Relaxed structures: Si2SO3

The S and O atoms of Si2SO3 were arranged in different patterns on the sites that they share. All patterns used one cell of 12 atoms with 8 of these sites, and the atoms and the lattice relaxed.

Si2SO3 (C2), C2 order with 54% unlike pairs, relaxed in HSE06 (VASP):
{"group": "C2", "cell": {"a": 8.901, "b": 4.898, "c": 5.42, "beta": 120.53}, "sites": [["O", "2b", 0, 0.0159, 0.5], ["O", "4c", 0.2401, 0.8457, 0.3948], ["S", "2a", 0, 0.3238, 0], ["Si", "4c", 0.1307, 0.1095, 0.3914]]}

Si2SO3 (C2), C2 order with 54% unlike pairs, relaxed in PBEsol (VASP):
{"group": "C2", "cell": {"a": 8.897, "b": 4.863, "c": 5.356, "beta": 120.33}, "sites": [["O", "2b", 0, 0.003, 0.5], ["O", "4c", 0.2412, 0.8462, 0.3847], ["S", "2a", 0, 0.3352, 0], ["Si", "4c", 0.1304, 0.1097, 0.3902]]}

Si2SO3 (C2), C2 order with 54% unlike pairs, relaxed in r2SCAN (VASP):
{"group": "C2", "cell": {"a": 8.854, "b": 4.845, "c": 5.356, "beta": 119.87}, "sites": [["O", "2b", 0, 0.0033, 0.5], ["O", "4c", 0.2439, 0.8485, 0.3899], ["S", "2a", 0, 0.3305, 0], ["Si", "4c", 0.1306, 0.1095, 0.3906]]}

Si2SO3 (Cc), P1 order with 54% unlike pairs, relaxed in HSE06 (VASP):
{"group": "Cc", "cell": {"a": 9.168, "b": 5.403, "c": 8.625, "beta": 114.49}, "sites": [["O", "4a", 0.0688, 0.0887, 0.4906], ["O", "4a", 0.3264, 0.1403, 0.986], ["O", "4a", 0.3603, 0.2235, 0.699], ["S", "4a", 0.234, 0.3513, 0.3064], ["Si", "4a", 0.2523, 0.1202, 0.5115], ["Si", "4a", 0.3832, 0.3373, 0.8815]]}

Si2SO3 (Cc), P1 order with 54% unlike pairs, relaxed in PBEsol (VASP):
{"group": "Cc", "cell": {"a": 9.218, "b": 5.346, "c": 8.605, "beta": 115.02}, "sites": [["O", "4a", 0.0692, 0.0706, 0.4909], ["O", "4a", 0.3321, 0.15, 0.9923], ["O", "4a", 0.361, 0.2273, 0.6987], ["S", "4a", 0.2274, 0.3433, 0.3006], ["Si", "4a", 0.2521, 0.113, 0.5111], ["Si", "4a", 0.3832, 0.3485, 0.8813]]}

Si2SO3 (Cc), P1 order with 54% unlike pairs, relaxed in r2SCAN (VASP):
{"group": "Cc", "cell": {"a": 9.188, "b": 5.362, "c": 8.583, "beta": 114.96}, "sites": [["O", "4a", 0.0692, 0.0768, 0.4906], ["O", "4a", 0.3305, 0.146, 0.9898], ["O", "4a", 0.3605, 0.2256, 0.6989], ["S", "4a", 0.2293, 0.3472, 0.3028], ["Si", "4a", 0.2521, 0.1147, 0.5113], ["Si", "4a", 0.3834, 0.3443, 0.8815]]}

Si2SO3 (P1), P1 order with 42% unlike pairs, relaxed in HSE06 (VASP):
12
Lattice="0.0039 4.9032 -0.0081 2.7039 2.4473 3.811 8.0966 -2.4399 -3.8598" pbc="T T T"
Si 8.036 2.455 -3.69
O 7.344 -1.183 -2.916
O 8.566 1.28 -2.688
Si 7.913 -0.002 -1.937
O 4.178 -0.239 -1.069
O 6.69 0.524 -1.026
S 9.341 3.762 -0.925
Si 5.459 0.012 -0.11
O 5.93 3.558 0.627
O 5.153 1.115 1.033
Si 5.603 2.469 1.782
S 4.101 3.476 2.882

Si2SO3 (P1), P1 order with 42% unlike pairs, relaxed in PBEsol (VASP):
12
Lattice="0.0105 4.8766 -0.0114 2.6891 2.435 3.8184 8.0111 -2.4132 -3.8475" pbc="T T T"
Si 7.956 2.46 -3.696
O 7.217 -1.164 -2.904
O 8.527 1.288 -2.689
Si 7.842 0.012 -1.929
O 4.134 -0.298 -1.053
O 6.632 0.583 -1.005
S 9.272 3.716 -0.934
Si 5.41 0.013 -0.091
O 5.944 3.54 0.642
O 5.043 1.112 1.053
Si 5.549 2.461 1.802
S 4.07 3.52 2.89

Si2SO3 (P1), P1 order with 42% unlike pairs, relaxed in r2SCAN (VASP):
12
Lattice="0.0011 4.8643 -0.0067 2.6833 2.4274 3.823 8.0142 -2.4263 -3.8534" pbc="T T T"
Si 7.958 2.43 -3.675
O 7.252 -1.185 -2.886
O 8.522 1.259 -2.681
Si 7.844 -0.004 -1.916
O 4.135 -0.289 -1.08
O 6.626 0.56 -1.016
S 9.243 3.703 -0.885
Si 5.401 0.008 -0.11
O 5.907 3.529 0.633
O 5.049 1.107 1.029
Si 5.543 2.444 1.785
S 4.064 3.48 2.89

Si2SO3 (C2), C2 order with 38% unlike pairs, relaxed in HSE06 (VASP):
{"group": "C2", "cell": {"a": 9.292, "b": 5.248, "c": 8.846, "beta": 115.84}, "sites": [["O", "2a", 0, 0.4057, 0], ["O", "2b", 0, 0.5914, 0.5], ["O", "4c", 0.2247, 0.1091, 0.2337], ["O", "4c", 0.2475, 0.8394, 0.4917], ["S", "4c", 0.1451, 0.0564, 0.8548], ["Si", "4c", 0.1766, 0.2769, 0.0664], ["Si", "4c", 0.1916, 0.5947, 0.5631]]}

Si2SO3 (C2), C2 order with 38% unlike pairs, relaxed in PBEsol (VASP):
{"group": "C2", "cell": {"a": 9.313, "b": 5.251, "c": 8.815, "beta": 115.97}, "sites": [["O", "2a", 0, 0.2099, 0], ["O", "2b", 0, 0.0424, 0.5], ["O", "4c", 0.2232, 0.733, 0.7307], ["O", "4c", 0.2465, 0.455, 0.9874], ["S", "4c", 0.1431, 0.688, 0.3504], ["Si", "4c", 0.1766, 0.909, 0.5646], ["Si", "4c", 0.1921, 0.2138, 0.0644]]}

Si2SO3 (C2), C2 order with 38% unlike pairs, relaxed in r2SCAN (VASP):
{"group": "C2", "cell": {"a": 9.303, "b": 5.231, "c": 8.77, "beta": 116.23}, "sites": [["O", "2a", 0, 0.4171, 0], ["O", "2b", 0, 0.582, 0.5], ["O", "4c", 0.2233, 0.1099, 0.2309], ["O", "4c", 0.2459, 0.828, 0.4866], ["S", "4c", 0.1436, 0.0652, 0.8498], ["Si", "4c", 0.1764, 0.2856, 0.065], ["Si", "4c", 0.1919, 0.5867, 0.5638]]}
